Relaxed structures: TlAlPAs

Films of TlAlPAs with (11-20) faces were cut to different thicknesses. Each has the bulk's composition, and bare surfaces. Indices refer to the conventional cell of the ordered crystal (P3m1). The in-plane lattice was held at the bulk's, and all atoms relaxed.

The (11-20) surface of TlAlPAs (P3m1), 4.1 Å film, relaxed in PBEsol (GPAW):
8
Lattice="6.7577 0 0 0 7.1349 0 0 0 15.0597" pbc="T T F"
P 1.109 3.633 6.227
As 4.213 5.862 6.3
Al 3.199 3.855 7.212
Tl 6.683 5.676 7.209
Al 3.199 0.288 7.848
Tl 6.683 2.109 7.85
P 1.109 0.066 8.833
As 4.213 2.294 8.76

The (11-20) surface of TlAlPAs (P3m1), 6.2 Å film, relaxed in PBEsol (GPAW):
12
Lattice="6.7577 0 0 0 7.1349 0 0 0 17.1195" pbc="T T F"
P 1.048 3.384 6.235
As 4.08 6.127 6.331
Tl 6.617 5.571 6.778
Al 3.174 3.961 6.964
Tl 0.264 2.442 8.56
As 4.24 2.385 8.56
P 1.055 7.094 8.56
Al 3.46 7.072 8.56
Al 3.174 3.961 10.155
Tl 6.617 5.571 10.342
As 4.08 6.127 10.789
P 1.048 3.384 10.884

The (11-20) surface of TlAlPAs (P3m1), 8.2 Å film, relaxed in PBEsol (GPAW):
16
Lattice="6.7577 0 0 0 7.1349 0 0 0 19.1792" pbc="T T F"
P 1.036 3.445 6.202
As 4.079 6.071 6.35
Tl 6.595 5.573 6.917
Al 3.118 3.968 7.083
Tl 0.15 2.4 8.398
Al 3.433 7.106 8.493
As 4.195 2.371 8.602
P 1.046 7.119 8.588
P 1.046 3.551 10.591
As 4.195 5.939 10.577
Al 3.433 3.538 10.686
Tl 0.15 5.967 10.782
Al 3.118 0.4 12.097
Tl 6.595 2.006 12.263
As 4.079 2.504 12.829
P 1.036 7.013 12.977
